Relaxed structures: Ga12Al6As11TeSb6

A second Te atom was put on As sites at different distances from the first, in Te-doped Ga2AlAs2Sb. All runs used one cell of 36 atoms, in which the atoms and the lattice relaxed.

Ga12Al6As11TeSb6 (P31m), relaxed in r2SCAN:
{"group": "P31m", "cell": {"a": 7.203, "c": 20.371}, "sites": [["Al", "1a", 0, 0, 0.4999], ["Al", "1a", 0, 0, 0.8294], ["Al", "2b", "1/3", "2/3", 0.4968], ["Al", "2b", "1/3", "2/3", 0.8214], ["As", "1a", 0, 0, 0.3784], ["As", "2b", "1/3", "2/3", 0.3763], ["As", "2b", "1/3", "2/3", 0.6997], ["As", "3c", 0, 0.6637, 0.5355], ["As", "3c", 0, 0.6674, 0.2176], ["Ga", "1a", 0, 0, 0.1808], ["Ga", "2b", "1/3", "2/3", 0.182], ["Ga", "3c", 0, 0.635, 0.6552], ["Ga", "3c", 0, 0.6651, 0.0028], ["Ga", "3c", 0, 0.6675, 0.3393], ["Sb", "1a", 0, 0, 0.0491], ["Sb", "2b", "1/3", "2/3", 0.0506], ["Sb", "3c", 0, 0.6622, 0.8721], ["Te", "1a", 0, 0, 0.6971]]}

Ga12Al6As11TeSb6 (P31m), relaxed in PBEsol:
{"group": "P31m", "cell": {"a": 7.187, "c": 20.311}, "sites": [["Al", "1a", 0, 0, 0.5], ["Al", "1a", 0, 0, 0.8292], ["Al", "2b", "1/3", "2/3", 0.4968], ["Al", "2b", "1/3", "2/3", 0.8214], ["As", "1a", 0, 0, 0.3782], ["As", "2b", "1/3", "2/3", 0.3759], ["As", "2b", "1/3", "2/3", 0.6995], ["As", "3c", 0, 0.664, 0.5351], ["As", "3c", 0, 0.6675, 0.2176], ["Ga", "1a", 0, 0, 0.1809], ["Ga", "2b", "1/3", "2/3", 0.1822], ["Ga", "3c", 0, 0.636, 0.655], ["Ga", "3c", 0, 0.6651, 0.003], ["Ga", "3c", 0, 0.6676, 0.3396], ["Sb", "1a", 0, 0, 0.0493], ["Sb", "2b", "1/3", "2/3", 0.0509], ["Sb", "3c", 0, 0.6621, 0.8724], ["Te", "1a", 0, 0, 0.6967]]}

Ga12Al6As11TeSb6 (P31m), relaxed in r2SCAN+D3(BJ)-ATM:
{"group": "P31m", "cell": {"a": 7.172, "c": 20.287}, "sites": [["Al", "1a", 0, 0, 0.5], ["Al", "1a", 0, 0, 0.8292], ["Al", "2b", "1/3", "2/3", 0.4968], ["Al", "2b", "1/3", "2/3", 0.8213], ["As", "1a", 0, 0, 0.3784], ["As", "2b", "1/3", "2/3", 0.3762], ["As", "2b", "1/3", "2/3", 0.6998], ["As", "3c", 0, 0.6637, 0.5354], ["As", "3c", 0, 0.6674, 0.2176], ["Ga", "1a", 0, 0, 0.1808], ["Ga", "2b", "1/3", "2/3", 0.182], ["Ga", "3c", 0, 0.6348, 0.6553], ["Ga", "3c", 0, 0.6651, 0.0028], ["Ga", "3c", 0, 0.6675, 0.3393], ["Sb", "1a", 0, 0, 0.0492], ["Sb", "2b", "1/3", "2/3", 0.0507], ["Sb", "3c", 0, 0.6622, 0.8722], ["Te", "1a", 0, 0, 0.6969]]}

Ga6Al3As5TeSb3 (Cm), close pair, relaxed in r2SCAN:
{"group": "Cm", "cell": {"a": 7.255, "b": 12.561, "c": 20.445, "beta": 90.07}, "sites": [["Al", "2a", 0.0005, 0, 0.831], ["Al", "2a", 0.0284, 0, 0.4948], ["Al", "4b", 0.4875, 0.18, 0.4926], ["Al", "4b", 0.4981, 0.168, 0.8231], ["As", "2a", 0.0031, 0, 0.3757], ["As", "2a", 0.1676, 0.5, 0.2175], ["As", "4b", 0.1667, 0.1664, 0.2157], ["As", "4b", 0.169, 0.168, 0.5366], ["As", "4b", 0.4969, 0.1702, 0.7016], ["As", "4b", 0.4997, 0.1676, 0.3739], ["Ga", "2a", 0.1361, 0.5, 0.6698], ["Ga", "2a", 0.165, 0.5, 0.0017], ["Ga", "2a", 0.1684, 0.5, 0.339], ["Ga", "2a", 0.4993, 0.5, 0.1797], ["Ga", "4b", 0.0006, 0.3338, 0.1806], ["Ga", "4b", 0.1669, 0.1672, 0.0035], ["Ga", "4b", 0.1669, 0.1662, 0.3367], ["Ga", "4b", 0.1808, 0.1809, 0.6579], ["Sb", "2a", 0.1613, 0.5, 0.8713], ["Sb", "2a", 0.4985, 0.5, 0.0487], ["Sb", "4b", 0.0003, 0.3339, 0.0498], ["Sb", "4b", 0.1681, 0.1687, 0.8734], ["Te", "2a", 0.0036, 0, 0.6995], ["Te", "2a", 0.1651, 0.5, 0.5367]]}

Ga6Al3As5TeSb3 (Cm), close pair, relaxed in PBEsol:
{"group": "Cm", "cell": {"a": 7.233, "b": 12.523, "c": 20.388, "beta": 90.06}, "sites": [["Al", "2a", 0.0008, 0, 0.831], ["Al", "2a", 0.0276, 0, 0.4948], ["Al", "4b", 0.4876, 0.1798, 0.4925], ["Al", "4b", 0.4982, 0.168, 0.8232], ["As", "2a", 0.0025, 0, 0.3753], ["As", "2a", 0.1676, 0.5, 0.2174], ["As", "4b", 0.1666, 0.1663, 0.2155], ["As", "4b", 0.1688, 0.1679, 0.5367], ["As", "4b", 0.4971, 0.1702, 0.7015], ["As", "4b", 0.4998, 0.1675, 0.3734], ["Ga", "2a", 0.1371, 0.5, 0.6694], ["Ga", "2a", 0.165, 0.5, 0.0017], ["Ga", "2a", 0.1684, 0.5, 0.339], ["Ga", "2a", 0.4991, 0.5, 0.1797], ["Ga", "4b", 0.0006, 0.3338, 0.1807], ["Ga", "4b", 0.1667, 0.1661, 0.3368], ["Ga", "4b", 0.1669, 0.1673, 0.0038], ["Ga", "4b", 0.1806, 0.1805, 0.6578], ["Sb", "2a", 0.1612, 0.5, 0.8715], ["Sb", "2a", 0.4983, 0.5, 0.0488], ["Sb", "4b", 0.0005, 0.334, 0.0501], ["Sb", "4b", 0.1684, 0.1688, 0.8738], ["Te", "2a", 0.0037, 0, 0.6992], ["Te", "2a", 0.1652, 0.5, 0.5365]]}

Ga6Al3As5TeSb3 (Cm), close pair, relaxed in r2SCAN+D3(BJ)-ATM:
{"group": "Cm", "cell": {"a": 7.225, "b": 12.509, "c": 20.358, "beta": 90.06}, "sites": [["Al", "2a", 0.472, 0.5, 0.5051], ["Al", "2a", 0.4994, 0.5, 0.1692], ["Al", "4b", 0.0019, 0.332, 0.177], ["Al", "4b", 0.0125, 0.32, 0.5073], ["As", "2a", 0.3324, 0, 0.7825], ["As", "2a", 0.4971, 0.5, 0.6243], ["As", "4b", 0.0003, 0.3324, 0.6261], ["As", "4b", 0.003, 0.3298, 0.2986], ["As", "4b", 0.3311, 0.332, 0.4633], ["As", "4b", 0.3333, 0.3336, 0.7843], ["Ga", "2a", 0.0008, 0, 0.8202], ["Ga", "2a", 0.3315, 0, 0.6609], ["Ga", "2a", 0.335, 0, 0.9984], ["Ga", "2a", 0.3637, 0, 0.3304], ["Ga", "4b", 0.3192, 0.3192, 0.3421], ["Ga", "4b", 0.3331, 0.3328, 0.9965], ["Ga", "4b", 0.3331, 0.3338, 0.6632], ["Ga", "4b", 0.4994, 0.1662, 0.8193], ["Sb", "2a", 0.0016, 0, 0.9512], ["Sb", "2a", 0.3387, 0, 0.1287], ["Sb", "4b", 0.3318, 0.3313, 0.1265], ["Sb", "4b", 0.4996, 0.166, 0.9501], ["Te", "2a", 0.3349, 0, 0.4633], ["Te", "2a", 0.4964, 0.5, 0.3008]]}

Ga6Al3As5TeSb3 (P31m), middle pair, relaxed in r2SCAN:
{"group": "P31m", "cell": {"a": 7.249, "c": 20.44}, "sites": [["Al", "1a", 0, 0, 0.5097], ["Al", "1a", 0, 0, 0.8294], ["Al", "2b", "1/3", "2/3", 0.4995], ["Al", "2b", "1/3", "2/3", 0.8218], ["As", "2b", "1/3", "2/3", 0.3784], ["As", "2b", "1/3", "2/3", 0.7006], ["As", "3c", 0, 0.6621, 0.5369], ["As", "3c", 0, 0.6641, 0.2154], ["Ga", "1a", 0, 0, 0.1806], ["Ga", "2b", "1/3", "2/3", 0.1785], ["Ga", "3c", 0, 0.6366, 0.6575], ["Ga", "3c", 0, 0.6381, 0.3354], ["Ga", "3c", 0, 0.6667, 0.0018], ["Sb", "1a", 0, 0, 0.0492], ["Sb", "2b", "1/3", "2/3", 0.0483], ["Sb", "3c", 0, 0.6627, 0.8717], ["Te", "1a", 0, 0, 0.3785], ["Te", "1a", 0, 0, 0.6982]]}

Ga6Al3As5TeSb3 (P31m), middle pair, relaxed in PBEsol:
{"group": "P31m", "cell": {"a": 7.229, "c": 20.375}, "sites": [["Al", "1a", 0, 0, 0.5103], ["Al", "1a", 0, 0, 0.8291], ["Al", "2b", "1/3", "2/3", 0.4997], ["Al", "2b", "1/3", "2/3", 0.8219], ["As", "2b", "1/3", "2/3", 0.3784], ["As", "2b", "1/3", "2/3", 0.7004], ["As", "3c", 0, 0.6621, 0.5367], ["As", "3c", 0, 0.6645, 0.2152], ["Ga", "1a", 0, 0, 0.1805], ["Ga", "2b", "1/3", "2/3", 0.1786], ["Ga", "3c", 0, 0.637, 0.6573], ["Ga", "3c", 0, 0.6392, 0.3355], ["Ga", "3c", 0, 0.6669, 0.0019], ["Sb", "1a", 0, 0, 0.0494], ["Sb", "2b", "1/3", "2/3", 0.0484], ["Sb", "3c", 0, 0.6627, 0.872], ["Te", "1a", 0, 0, 0.3786], ["Te", "1a", 0, 0, 0.6975]]}

Ga6Al3As5TeSb3 (P31m), middle pair, relaxed in r2SCAN+D3(BJ)-ATM:
{"group": "P31m", "cell": {"a": 7.22, "c": 20.353}, "sites": [["Al", "1a", 0, 0, 0.5099], ["Al", "1a", 0, 0, 0.8292], ["Al", "2b", "1/3", "2/3", 0.4996], ["Al", "2b", "1/3", "2/3", 0.8217], ["As", "2b", "1/3", "2/3", 0.3784], ["As", "2b", "1/3", "2/3", 0.7005], ["As", "3c", 0, 0.6621, 0.5368], ["As", "3c", 0, 0.6643, 0.2154], ["Ga", "1a", 0, 0, 0.1807], ["Ga", "2b", "1/3", "2/3", 0.1786], ["Ga", "3c", 0, 0.6366, 0.6575], ["Ga", "3c", 0, 0.6384, 0.3355], ["Ga", "3c", 0, 0.6668, 0.0018], ["Sb", "1a", 0, 0, 0.0493], ["Sb", "2b", "1/3", "2/3", 0.0484], ["Sb", "3c", 0, 0.6627, 0.8718], ["Te", "1a", 0, 0, 0.3785], ["Te", "1a", 0, 0, 0.698]]}

Ga6Al3As5TeSb3 (P3), far pair, relaxed in r2SCAN:
{"group": "P3", "cell": {"a": 7.251, "c": 20.428}, "sites": [["Al", "1a", 0, 0, 0.5024], ["Al", "1a", 0, 0, 0.8302], ["Al", "1b", "1/3", "2/3", 0.5062], ["Al", "1b", "1/3", "2/3", 0.821], ["Al", "1c", "2/3", "1/3", 0.4997], ["Al", "1c", "2/3", "1/3", 0.8218], ["As", "1a", 0, 0, 0.3806], ["As", "1b", "1/3", "2/3", 0.6998], ["As", "1c", "2/3", "1/3", 0.3785], ["As", "1c", "2/3", "1/3", 0.7005], ["As", "3d", 0.3326, 0.3289, 0.2155], ["As", "3d", 0.336, 0.3341, 0.5369], ["Ga", "1a", 0, 0, 0.1776], ["Ga", "1b", "1/3", "2/3", 0.182], ["Ga", "1c", "2/3", "1/3", 0.1787], ["Ga", "3d", 0.0016, 0.6653, 0.0019], ["Ga", "3d", 0.3319, 0.3011, 0.3355], ["Ga", "3d", 0.3629, 0.3623, 0.6575], ["Sb", "1a", 0, 0, 0.047], ["Sb", "1b", "1/3", "2/3", 0.0507], ["Sb", "1c", "2/3", "1/3", 0.0483], ["Sb", "3d", 0.0006, 0.6622, 0.8716], ["Te", "1a", 0, 0, 0.6989], ["Te", "1b", "1/3", "2/3", 0.3756]]}

Ga6Al3As5TeSb3 (P3), far pair, relaxed in PBEsol:
{"group": "P3", "cell": {"a": 7.23, "c": 20.365}, "sites": [["Al", "1a", 0, 0, 0.5026], ["Al", "1a", 0, 0, 0.8302], ["Al", "1b", "1/3", "2/3", 0.5065], ["Al", "1b", "1/3", "2/3", 0.8208], ["Al", "1c", "2/3", "1/3", 0.4999], ["Al", "1c", "2/3", "1/3", 0.8219], ["As", "1a", 0, 0, 0.3807], ["As", "1b", "1/3", "2/3", 0.6994], ["As", "1c", "2/3", "1/3", 0.3784], ["As", "1c", "2/3", "1/3", 0.7004], ["As", "3d", 0.3325, 0.3292, 0.2152], ["As", "3d", 0.3357, 0.3336, 0.5367], ["Ga", "1a", 0, 0, 0.1775], ["Ga", "1b", "1/3", "2/3", 0.1822], ["Ga", "1c", "2/3", "1/3", 0.1787], ["Ga", "3d", 0.0018, 0.6653, 0.002], ["Ga", "3d", 0.3318, 0.302, 0.3356], ["Ga", "3d", 0.3621, 0.3614, 0.6574], ["Sb", "1a", 0, 0, 0.047], ["Sb", "1b", "1/3", "2/3", 0.051], ["Sb", "1c", "2/3", "1/3", 0.0484], ["Sb", "3d", 0.0008, 0.6619, 0.8719], ["Te", "1a", 0, 0, 0.6986], ["Te", "1b", "1/3", "2/3", 0.3755]]}

Ga6Al3As5TeSb3 (P3), far pair, relaxed in r2SCAN+D3(BJ)-ATM:
{"group": "P3", "cell": {"a": 7.222, "c": 20.34}, "sites": [["Al", "1a", 0, 0, 0.5025], ["Al", "1a", 0, 0, 0.8301], ["Al", "1b", "1/3", "2/3", 0.5062], ["Al", "1b", "1/3", "2/3", 0.8209], ["Al", "1c", "2/3", "1/3", 0.4997], ["Al", "1c", "2/3", "1/3", 0.8218], ["As", "1a", 0, 0, 0.3807], ["As", "1b", "1/3", "2/3", 0.6996], ["As", "1c", "2/3", "1/3", 0.3785], ["As", "1c", "2/3", "1/3", 0.7004], ["As", "3d", 0.3325, 0.3289, 0.2155], ["As", "3d", 0.3359, 0.334, 0.5369], ["Ga", "1a", 0, 0, 0.1776], ["Ga", "1b", "1/3", "2/3", 0.1822], ["Ga", "1c", "2/3", "1/3", 0.1788], ["Ga", "3d", 0.0017, 0.6653, 0.0019], ["Ga", "3d", 0.3319, 0.3012, 0.3355], ["Ga", "3d", 0.3628, 0.3622, 0.6575], ["Sb", "1a", 0, 0, 0.047], ["Sb", "1b", "1/3", "2/3", 0.0509], ["Sb", "1c", "2/3", "1/3", 0.0484], ["Sb", "3d", 0.0007, 0.6621, 0.8717], ["Te", "1a", 0, 0, 0.6987], ["Te", "1b", "1/3", "2/3", 0.3755]]}
